Relaxed structures: Pt5SiBi

One point defect at a time was put into Pt5SiBi: Pt vacancy (11-fold site); Bi-on-Pt antisite (11-fold site); Pt-on-Bi antisite. The perfect cell has 28 atoms. Its lattice was held, and the atoms relaxed.

Pt5SiBi (P4/mmm), relaxed in r2SCAN:
{"group": "P4/mmm", "cell": {"a": 3.987, "c": 7.38}, "sites": [["Bi", "1c", 0.5, 0.5, 0], ["Pt", "1a", 0, 0, 0], ["Pt", "4i", 0, 0.5, 0.3065], ["Si", "1b", 0, 0, 0.5]]}

Pt5SiBi (P4/mmm), relaxed in PBEsol:
{"group": "P4/mmm", "cell": {"a": 3.978, "c": 7.298}, "sites": [["Bi", "1c", 0.5, 0.5, 0], ["Pt", "1a", 0, 0, 0], ["Pt", "4i", 0, 0.5, 0.305], ["Si", "1b", 0, 0, 0.5]]}

A neutral Pt vacancy (11-fold site) in Pt5SiBi (P4/mmm), 28-atom cell, relaxed in r2SCAN:
27
Lattice="0 7.9745 0 -7.9745 0 0 3.9872 -3.9872 7.3805" pbc="T T T"
Pt -3.987 0.298 0.007
Pt -3.987 3.689 0.007
Bi -6.199 1.994 0.193
Bi -1.776 1.994 0.193
Pt -6 -0.003 2.248
Pt -1.974 -0.003 2.248
Pt -6 3.99 2.248
Pt -1.974 3.99 2.248
Pt 0 5.981 2.202
Pt -3.987 1.994 2.34
Pt -3.987 5.981 2.347
Si 0 -0.049 3.633
Si 0 4.036 3.633
Si -3.987 -0.006 3.731
Si -3.987 3.993 3.731
Pt 0 1.994 4.852
Pt 0 -1.994 5.087
Pt -1.968 0.008 5.117
Pt 1.968 0.008 5.117
Pt -3.987 1.994 5.11
Pt -1.968 3.979 5.117
Pt 1.968 3.979 5.117
Pt -3.987 -1.994 5.192
Pt -3.987 0.194 7.332
Bi -1.79 1.994 7.347
Bi 1.79 1.994 7.347
Pt -3.987 3.793 7.332

A neutral Pt vacancy (11-fold site) in Pt5SiBi (P4/mmm), 28-atom cell, relaxed in PBEsol:
27
Lattice="0 7.9565 0 -7.9565 0 0 3.9783 -3.9783 7.2981" pbc="T T T"
Pt -3.978 0.306 0.006
Pt -3.978 3.672 0.006
Bi -6.198 1.989 0.178
Bi -1.758 1.989 0.178
Pt -5.981 -0.011 2.21
Pt -1.976 -0.011 2.21
Pt -5.981 3.989 2.21
Pt -1.976 3.989 2.21
Pt 0 5.967 2.176
Pt -3.978 1.989 2.299
Pt -3.978 5.967 2.305
Si 0 -0.032 3.588
Si 0 4.01 3.588
Si -3.978 -0.005 3.688
Si -3.978 3.983 3.688
Pt 0 1.989 4.839
Pt 0 -1.989 5.035
Pt -3.978 -1.989 5.137
Pt -1.964 0.001 5.075
Pt 1.964 0.001 5.075
Pt -3.978 1.989 5.059
Pt -1.964 3.977 5.075
Pt 1.964 3.977 5.075
Pt -3.978 0.21 7.253
Bi -1.773 1.989 7.265
Bi 1.773 1.989 7.265
Pt -3.978 3.769 7.253

A neutral Bi-on-Pt antisite (11-fold site) in Pt5SiBi (P4/mmm), 28-atom cell, relaxed in r2SCAN:
28
Lattice="0 7.9745 0 -7.9745 0 0 3.9872 -3.9872 7.3805" pbc="T T T"
Pt -3.987 0.022 0.204
Pt -3.987 3.966 0.204
Pt 0 5.981 2.093
Pt -6.012 -0.049 2.287
Pt -1.963 -0.049 2.287
Pt -3.987 1.994 2.266
Bi 0 1.994 2.272
Pt -6.012 4.036 2.287
Pt -1.963 4.036 2.287
Pt -3.987 5.981 2.299
Si -3.987 0.006 3.678
Si -3.987 3.981 3.678
Si 0 -0.326 3.796
Si 0 4.313 3.796
Pt 0 1.994 5.001
Pt -3.987 -1.994 5.096
Pt -1.986 0.017 5.102
Pt 1.986 0.017 5.102
Pt -3.987 1.994 5.067
Pt -1.986 3.97 5.102
Pt 1.986 3.97 5.102
Pt 0 -1.994 5.411
Bi -2.013 -1.994 7.248
Bi 2.013 -1.994 7.248
Pt -3.987 0.103 7.267
Bi -1.914 1.994 7.321
Bi 1.914 1.994 7.321
Pt -3.987 3.884 7.267

A neutral Bi-on-Pt antisite (11-fold site) in Pt5SiBi (P4/mmm), 28-atom cell, relaxed in PBEsol:
28
Lattice="0 7.9565 0 -7.9565 0 0 3.9783 -3.9783 7.2981" pbc="T T T"
Pt -3.978 -0.027 0.143
Pt -3.978 4.005 0.143
Pt 0 5.967 2.075
Pt -5.992 -0.052 2.244
Pt -1.965 -0.052 2.244
Pt -3.978 1.989 2.206
Pt -5.992 4.03 2.244
Pt -1.965 4.03 2.244
Bi 0 1.989 2.253
Pt -3.978 5.967 2.261
Si -3.978 0.008 3.633
Si -3.978 3.97 3.633
Si 0 -0.302 3.758
Si 0 4.28 3.758
Pt -3.978 1.989 5.021
Pt 0 1.989 4.992
Pt -3.978 -1.989 5.051
Pt -1.986 0.012 5.056
Pt 1.986 0.012 5.056
Pt -1.986 3.966 5.056
Pt 1.986 3.966 5.056
Pt 0 -1.989 5.344
Bi -1.981 -1.989 7.207
Bi 1.981 -1.989 7.207
Pt -3.978 0.054 7.201
Bi -1.951 1.989 7.242
Bi 1.951 1.989 7.242
Pt -3.978 3.924 7.201

A neutral Pt-on-Bi antisite in Pt5SiBi (P4/mmm), 28-atom cell, relaxed in r2SCAN:
{"group": "I4/mmm", "cell": {"a": 7.974, "c": 14.761}, "sites": [["Bi", "2a", 0, 0, 0], ["Bi", "4c", 0, 0.5, 0], ["Pt", "2b", 0, 0, 0.5], ["Pt", "8h", 0.2454, 0.2454, 0.5], ["Pt", "16n", 0, 0.2421, 0.3503], ["Pt", "16n", 0, 0.2525, 0.1546], ["Si", "8f", 0.25, 0.25, 0.25]]}

A neutral Pt-on-Bi antisite in Pt5SiBi (P4/mmm), 28-atom cell, relaxed in PBEsol:
{"group": "I4/mmm", "cell": {"a": 7.957, "c": 14.596}, "sites": [["Bi", "2a", 0, 0, 0], ["Bi", "4c", 0, 0.5, 0], ["Pt", "2b", 0, 0, 0.5], ["Pt", "8h", 0.2451, 0.2451, 0.5], ["Pt", "16n", 0, 0.2416, 0.3512], ["Pt", "16n", 0, 0.2527, 0.1537], ["Si", "8f", 0.25, 0.25, 0.25]]}
